Relaxed structures: Nb3Te4

In Nb3Te4, one Nb atom in 12 was replaced by Ca, Cu or Au. All runs used one cell of 28 atoms, in which the atoms and the lattice relaxed.

Ca substituting for Nb in Nb3Te4 (P63/m), 1 in 12, relaxed in r2SCAN:
28
Lattice="0 0 -7.4859 11.1533 0.0256 0 -5.5995 -9.2683 0" pbc="T T T"
Nb 4.93 -0.93 -6.567
Te 7.687 -0.516 -6.552
Te -0.087 -6.188 -6.483
Te 6.794 -6.184 -6.519
Nb 7.808 -3.588 -6.496
Te 2.436 -2.568 -6.472
Nb 4.132 -4.745 -6.258
Te -2.135 -8.735 -4.679
Nb 0.611 -8.312 -4.679
Te 3.272 -6.796 -4.679
Nb -2.327 -5.718 -4.679
Nb 1.673 -4.536 -4.679
Te -1.255 -3.143 -4.679
Te 5.674 -3.014 -4.679
Nb 4.132 -4.745 -3.099
Te -0.087 -6.188 -2.875
Nb 7.808 -3.588 -2.862
Te 2.436 -2.568 -2.885
Te 6.794 -6.184 -2.838
Nb 4.93 -0.93 -2.79
Te 7.687 -0.516 -2.805
Te -2.11 -8.687 -0.936
Nb 0.645 -8.286 -0.936
Te 3.337 -6.464 -0.936
Nb -2.347 -5.699 -0.936
Ca 1.206 -4.383 -0.936
Te 5.572 -3.155 -0.936
Te -1.465 -3.032 -0.936

Ca substituting for Nb in Nb3Te4 (P63/m), 1 in 12, relaxed in PBEsol:
28
Lattice="0 0 -7.33 10.9284 0.0084 0 -5.4725 -9.1402 0" pbc="T T T"
Te -0.07 -6.096 -6.364
Te 6.63 -6.123 -6.387
Nb 7.632 -3.542 -6.366
Nb 4.818 -0.955 -6.399
Te 7.565 -0.558 -6.41
Te 2.379 -2.483 -6.328
Nb 4.063 -4.685 -6.162
Te -2.106 -8.569 -4.581
Nb 0.631 -8.175 -4.581
Te 3.187 -6.714 -4.581
Nb -2.253 -5.656 -4.581
Nb 1.57 -4.476 -4.581
Te -1.19 -3.098 -4.581
Te 5.55 -2.988 -4.581
Nb 4.063 -4.685 -3
Te -0.07 -6.096 -2.798
Te 6.63 -6.123 -2.776
Nb 7.632 -3.542 -2.797
Te 2.379 -2.483 -2.834
Nb 4.818 -0.955 -2.763
Te 7.565 -0.558 -2.752
Te -2.046 -8.553 -0.916
Nb 0.689 -8.148 -0.916
Te 3.269 -6.483 -0.916
Nb -2.267 -5.645 -0.916
Ca 1.258 -4.335 -0.916
Te 5.447 -3.128 -0.916
Te -1.391 -2.993 -0.916

Ca substituting for Nb in Nb3Te4 (P63/m), 1 in 12, relaxed in r2SCAN+D3(BJ):
28
Lattice="0 0 -7.4553 11.0002 0.0147 0 -5.5137 -9.1786 0" pbc="T T T"
Te 6.692 -6.157 -6.494
Te -0.077 -6.132 -6.463
Nb 7.701 -3.56 -6.478
Nb 4.858 -0.933 -6.534
Te 7.617 -0.516 -6.526
Te 2.373 -2.521 -6.444
Nb 4.079 -4.697 -6.243
Te -2.127 -8.651 -4.66
Nb 0.62 -8.232 -4.66
Te 3.244 -6.745 -4.66
Nb -2.284 -5.668 -4.66
Nb 1.623 -4.499 -4.66
Te -1.216 -3.092 -4.66
Te 5.601 -2.986 -4.66
Nb 4.079 -4.697 -3.076
Te -0.077 -6.132 -2.856
Te 2.373 -2.521 -2.875
Te 6.692 -6.157 -2.825
Nb 7.701 -3.56 -2.841
Nb 4.858 -0.933 -2.785
Te 7.617 -0.516 -2.794
Te -2.096 -8.613 -0.932
Nb 0.66 -8.205 -0.932
Te 3.312 -6.45 -0.932
Nb -2.301 -5.651 -0.932
Ca 1.219 -4.355 -0.932
Te 5.488 -3.133 -0.932
Te -1.416 -2.981 -0.932

Ca substituting for Nb in Nb3Te4 (P63/m), 1 in 12, relaxed in HSE06:
28
Lattice="0 0 -7.4332 11.0705 0.0305 0 -5.5622 -9.1855 0" pbc="T T T"
Te 6.732 -6.127 -6.473
Nb 4.902 -0.921 -6.522
Te 7.641 -0.515 -6.503
Te -0.097 -6.138 -6.436
Nb 7.754 -3.551 -6.449
Te 2.419 -2.524 -6.431
Nb 4.087 -4.688 -6.218
Te -2.124 -8.666 -4.646
Nb 0.607 -8.242 -4.646
Te 3.227 -6.722 -4.646
Nb -2.32 -5.676 -4.646
Nb 1.649 -4.472 -4.646
Te -1.237 -3.127 -4.646
Te 5.638 -2.983 -4.646
Nb 4.087 -4.688 -3.073
Te -0.097 -6.138 -2.856
Te 2.419 -2.524 -2.86
Te 6.732 -6.127 -2.819
Nb 7.754 -3.551 -2.842
Nb 4.902 -0.921 -2.77
Te 7.641 -0.515 -2.788
Te -2.091 -8.606 -0.929
Nb 0.65 -8.216 -0.929
Te 3.314 -6.415 -0.929
Nb -2.338 -5.648 -0.929
Ca 1.191 -4.343 -0.929
Te 5.531 -3.128 -0.929
Te -1.457 -2.998 -0.929

Cu substituting for Nb in Nb3Te4 (P63/m), 1 in 12, relaxed in r2SCAN:
28
Lattice="0 0 -7.4745 10.9112 0.07 0 -5.5161 -9.2454 0" pbc="T T T"
Nb 7.637 -3.512 -6.565
Nb 4.758 -0.95 -6.573
Te -0.072 -6.12 -6.539
Te 6.592 -6.099 -6.508
Te 2.169 -2.54 -6.488
Te 7.507 -0.492 -6.547
Nb 3.918 -4.69 -6.281
Te -2.217 -8.74 -4.672
Nb 0.502 -8.248 -4.672
Te 3.172 -6.764 -4.672
Nb -2.261 -5.74 -4.672
Nb 1.519 -4.533 -4.672
Te -1.245 -3.143 -4.672
Te 5.514 -3.002 -4.672
Nb 3.918 -4.69 -3.062
Te 2.169 -2.54 -2.855
Te -0.072 -6.12 -2.804
Te 6.592 -6.099 -2.835
Nb 7.637 -3.512 -2.778
Nb 4.758 -0.95 -2.77
Te 7.507 -0.492 -2.796
Te -2.201 -8.68 -0.934
Nb 0.545 -8.251 -0.934
Te 3.137 -6.45 -0.934
Nb -2.299 -5.709 -0.934
Cu 2.216 -4.137 -0.934
Te -1.261 -3.137 -0.934
Te 5.392 -3.115 -0.934

Cu substituting for Nb in Nb3Te4 (P63/m), 1 in 12, relaxed in PBEsol:
28
Lattice="0 0 -7.3173 10.7201 0.0174 0 -5.3758 -9.1021 0" pbc="T T T"
Te 6.471 -6.068 -6.37
Te -0.025 -6.022 -6.429
Nb 7.508 -3.499 -6.42
Nb 4.662 -0.984 -6.418
Te 7.407 -0.553 -6.403
Te 2.141 -2.483 -6.348
Nb 3.898 -4.636 -6.19
Te -2.153 -8.574 -4.573
Nb 0.559 -8.117 -4.573
Te 3.14 -6.693 -4.573
Nb -2.175 -5.663 -4.573
Nb 1.475 -4.488 -4.573
Te -1.168 -3.081 -4.573
Te 5.432 -2.989 -4.573
Nb 3.898 -4.636 -2.957
Te 6.471 -6.068 -2.776
Te 2.141 -2.483 -2.799
Te -0.025 -6.022 -2.717
Nb 7.508 -3.499 -2.727
Nb 4.662 -0.984 -2.729
Te 7.407 -0.553 -2.744
Te -2.129 -8.543 -0.915
Nb 0.603 -8.14 -0.915
Te 3.08 -6.433 -0.915
Nb -2.222 -5.646 -0.915
Cu 2.121 -4.13 -0.915
Te -1.176 -3.093 -0.915
Te 5.31 -3.105 -0.915

Cu substituting for Nb in Nb3Te4 (P63/m), 1 in 12, relaxed in r2SCAN+D3(BJ):
28
Lattice="0 0 -7.4509 10.7537 0.0674 0 -5.4348 -9.1537 0" pbc="T T T"
Nb 4.69 -0.948 -6.554
Te -0.062 -6.055 -6.526
Te 6.486 -6.068 -6.488
Nb 7.527 -3.476 -6.543
Te 2.11 -2.496 -6.469
Te 7.436 -0.481 -6.527
Nb 3.869 -4.638 -6.274
Te -2.21 -8.662 -4.657
Nb 0.507 -8.161 -4.657
Te 3.15 -6.711 -4.657
Nb -2.222 -5.686 -4.657
Nb 1.481 -4.493 -4.657
Te -1.212 -3.084 -4.657
Te 5.439 -2.969 -4.657
Nb 3.869 -4.638 -3.04
Te -0.062 -6.055 -2.788
Te 6.486 -6.068 -2.826
Nb 7.527 -3.476 -2.77
Te 2.11 -2.496 -2.844
Nb 4.69 -0.948 -2.76
Te 7.436 -0.481 -2.787
Te -2.196 -8.603 -0.931
Nb 0.549 -8.165 -0.931
Te 3.094 -6.408 -0.931
Nb -2.26 -5.659 -0.931
Cu 2.141 -4.104 -0.931
Te -1.217 -3.088 -0.931
Te 5.31 -3.089 -0.931

Cu substituting for Nb in Nb3Te4 (P63/m), 1 in 12, relaxed in HSE06:
28
Lattice="0 0 -7.4559 10.7829 0.1383 0 -5.5095 -9.1677 0" pbc="T T T"
Nb 7.54 -3.417 -6.553
Nb 4.713 -0.927 -6.553
Te -0.106 -6.041 -6.518
Te 6.475 -5.988 -6.49
Te 2.122 -2.457 -6.463
Te 7.433 -0.431 -6.531
Nb 3.823 -4.604 -6.266
Te -2.243 -8.661 -4.66
Nb 0.445 -8.14 -4.66
Te 3.096 -6.672 -4.66
Nb -2.272 -5.696 -4.66
Nb 1.473 -4.44 -4.66
Te -1.241 -3.114 -4.66
Te 5.444 -2.946 -4.66
Nb 3.823 -4.604 -3.054
Te 2.122 -2.457 -2.857
Te -0.106 -6.041 -2.802
Te 6.475 -5.988 -2.83
Nb 7.54 -3.417 -2.766
Nb 4.713 -0.927 -2.767
Te 7.433 -0.431 -2.789
Te -2.223 -8.603 -0.932
Nb 0.493 -8.136 -0.932
Te 3.054 -6.353 -0.932
Nb -2.304 -5.67 -0.932
Cu 2.038 -4.066 -0.932
Te -1.239 -3.122 -0.932
Te 5.304 -3.063 -0.932

Au substituting for Nb in Nb3Te4 (P63/m), 1 in 12, relaxed in r2SCAN:
28
Lattice="0 0 -7.4946 10.9241 0.1173 0 -5.5642 -9.311 0" pbc="T T T"
Nb 7.637 -3.508 -6.58
Nb 4.772 -0.932 -6.595
Te 7.519 -0.481 -6.562
Te -0.105 -6.17 -6.544
Te 6.572 -6.088 -6.523
Te 2.159 -2.446 -6.42
Nb 3.892 -4.684 -6.293
Te -2.236 -8.771 -4.684
Nb 0.474 -8.299 -4.684
Te 3.147 -6.765 -4.684
Nb -2.298 -5.777 -4.684
Nb 1.515 -4.522 -4.684
Te -1.266 -3.183 -4.684
Te 5.507 -3 -4.684
Nb 3.892 -4.684 -3.075
Te 2.159 -2.446 -2.948
Te -0.105 -6.17 -2.825
Te 6.572 -6.088 -2.846
Nb 7.637 -3.508 -2.788
Nb 4.772 -0.932 -2.773
Te 7.519 -0.481 -2.806
Te -2.235 -8.723 -0.937
Nb 0.514 -8.303 -0.937
Te 3.179 -6.554 -0.937
Nb -2.334 -5.75 -0.937
Au 2.071 -4.163 -0.937
Te -1.284 -3.181 -0.937
Te 5.394 -3.1 -0.937

Au substituting for Nb in Nb3Te4 (P63/m), 1 in 12, relaxed in PBEsol:
28
Lattice="0 0 -7.3292 10.728 0.0581 0 -5.4154 -9.1649 0" pbc="T T T"
Te -0.057 -6.078 -6.422
Te 6.446 -6.065 -6.381
Nb 7.505 -3.504 -6.429
Nb 4.679 -0.969 -6.428
Te 7.423 -0.55 -6.411
Te 2.138 -2.382 -6.268
Nb 3.868 -4.629 -6.205
Te -2.167 -8.602 -4.581
Nb 0.542 -8.176 -4.581
Te 3.117 -6.692 -4.581
Nb -2.213 -5.697 -4.581
Nb 1.474 -4.474 -4.581
Te -1.185 -3.119 -4.581
Te 5.427 -2.996 -4.581
Nb 3.868 -4.629 -2.957
Te 2.138 -2.382 -2.893
Te 6.446 -6.065 -2.781
Te 7.423 -0.55 -2.75
Te -0.057 -6.078 -2.74
Nb 7.505 -3.504 -2.732
Nb 4.679 -0.969 -2.733
Te -2.15 -8.587 -0.916
Nb 0.584 -8.195 -0.916
Te 3.126 -6.539 -0.916
Nb -2.254 -5.686 -0.916
Au 1.961 -4.151 -0.916
Te -1.197 -3.135 -0.916
Te 5.307 -3.093 -0.916

Au substituting for Nb in Nb3Te4 (P63/m), 1 in 12, relaxed in r2SCAN+D3(BJ):
28
Lattice="0 0 -7.4669 10.7779 0.108 0 -5.4828 -9.2144 0" pbc="T T T"
Nb 7.537 -3.478 -6.558
Nb 4.71 -0.934 -6.569
Te -0.092 -6.105 -6.525
Te 6.474 -6.061 -6.5
Te 7.457 -0.477 -6.538
Te 2.104 -2.398 -6.396
Nb 3.845 -4.633 -6.288
Te -2.222 -8.686 -4.667
Nb 0.487 -8.213 -4.667
Te 3.13 -6.711 -4.667
Nb -2.26 -5.721 -4.667
Nb 1.482 -4.481 -4.667
Te -1.233 -3.124 -4.667
Te 5.44 -2.975 -4.667
Nb 3.845 -4.633 -3.046
Te 2.104 -2.398 -2.937
Te -0.092 -6.105 -2.808
Te 6.474 -6.061 -2.833
Nb 7.537 -3.478 -2.775
Nb 4.71 -0.934 -2.765
Te 7.457 -0.477 -2.795
Te -2.222 -8.645 -0.933
Nb 0.525 -8.218 -0.933
Te 3.144 -6.513 -0.933
Nb -2.293 -5.697 -0.933
Au 2.006 -4.126 -0.933
Te -1.24 -3.129 -0.933
Te 5.319 -3.078 -0.933

Au substituting for Nb in Nb3Te4 (P63/m), 1 in 12, relaxed in HSE06:
28
Lattice="0 0 -7.497 10.788 0.2016 0 -5.5675 -9.2336 0" pbc="T T T"
Nb 7.519 -3.395 -6.595
Nb 4.723 -0.902 -6.579
Te 7.442 -0.406 -6.567
Te -0.148 -6.089 -6.543
Te 6.444 -5.96 -6.524
Te 2.104 -2.363 -6.404
Nb 3.779 -4.596 -6.294
Te -2.275 -8.685 -4.686
Nb 0.405 -8.183 -4.686
Te 3.064 -6.674 -4.686
Nb -2.312 -5.739 -4.686
Nb 1.457 -4.435 -4.686
Te -1.277 -3.158 -4.686
Te 5.423 -2.938 -4.686
Nb 3.779 -4.596 -3.077
Te 2.104 -2.363 -2.967
Te -0.148 -6.089 -2.828
Te 6.444 -5.96 -2.848
Nb 7.519 -3.395 -2.776
Nb 4.723 -0.902 -2.792
Te 7.442 -0.406 -2.805
Te -2.266 -8.655 -0.937
Nb 0.447 -8.182 -0.937
Te 3.061 -6.425 -0.937
Nb -2.344 -5.716 -0.937
Au 1.957 -4.03 -0.937
Te -1.271 -3.171 -0.937
Te 5.29 -3.036 -0.937
